Crystal record: MgPbMo2O8 (I-4)

This crystal was derived from CaMoO4 (I41/a) by replacing 50% of the Ca by Pb in an ordered pattern, then replacing Ca by Mg.

How was it computed?
VASP relaxed the cell in HSE06, with PBE PAW potentials (O, Mg, Mo_sv, Pb_d), a 520 eV cutoff, Gaussian smearing of 0.02 eV, 25% exact exchange screened at 0.2 1/Å, and energies, forces and stresses corrected to twice the k-points along each axis by r2SCAN's change. A copy was also relaxed with r2SCAN (VASP) and the machine-learned potential MACE-MPA-0.

Computing times, on virtual CPUs of a shared Intel Xeon server
Method | k-points | One run
HSE06 (VASP) | 3×3×3 | 6.6 min on 16 CPUs
r2SCAN (VASP) | 5×5×5 | 3.7 min on 1 CPU
revTPSS (VASP) | 5×5×5 | 7 min on 1 CPU
DD-RSH-CAM (VASP) | 3×3×3 | 8.7 min on 8 CPUs
MACE-MPA-0 | n/a | under 1 s on 1 CPU
One run is the wall time to compute the 12-atom cell from scratch, at fixed geometry with those k-points, plus any analysis of its bands, orbitals and charges, which differs between methods. One run of DD-RSH-CAM (VASP) leaves out the run for its permittivity. Semilocal runs correct the energies, forces and stresses of HSE06 (VASP) for a coarse k-mesh, and a single run's time leaves them out.

A machine-learned potential finds that this structure, once disturbed, distorts and gains at least 35 meV per atom. Spin-orbit coupling is left out of the properties listed below, though the crystal holds Pb. The HSE06 k-mesh is coarse, which can put its gap about 0.05 eV off.

Where are the atoms?
Tetragonal, I-4 (No. 82), with a = 5.242 Å, c = 11.441 Å
O 8g (0.246, 0.370, 0.3380), 8g (0.336, 0.261, 0.0787)
Pb 2d (1/2, 0, 1/4)
Mg 2a (0, 0, 0)
Mo 2c (0, 1/2, 1/4), 2b (0, 0, 1/2)

What does the calculation predict?
Band gap (eV): HSE06 gives 3.24, r2SCAN gives 2.22
Formation energy (eV/atom): HSE06 gives −1.980, r2SCAN gives −2.184
Volume per atom (Å³): HSE06 gives 13.10, r2SCAN gives 12.97, MACE-MPA-0 gives 13.65
Harmonic-mean electron mass (m_e): HSE06 gives 1.331, r2SCAN gives 1.496
Harmonic-mean hole mass (m_e): HSE06 gives 1.77, r2SCAN gives 1.81

In HSE06 the gap is indirect.

What is known of its stability?
At 0 K, MACE-MPA-0 finds it unstable, with imaginary vibration at the zone centre (down to 113i cm⁻¹).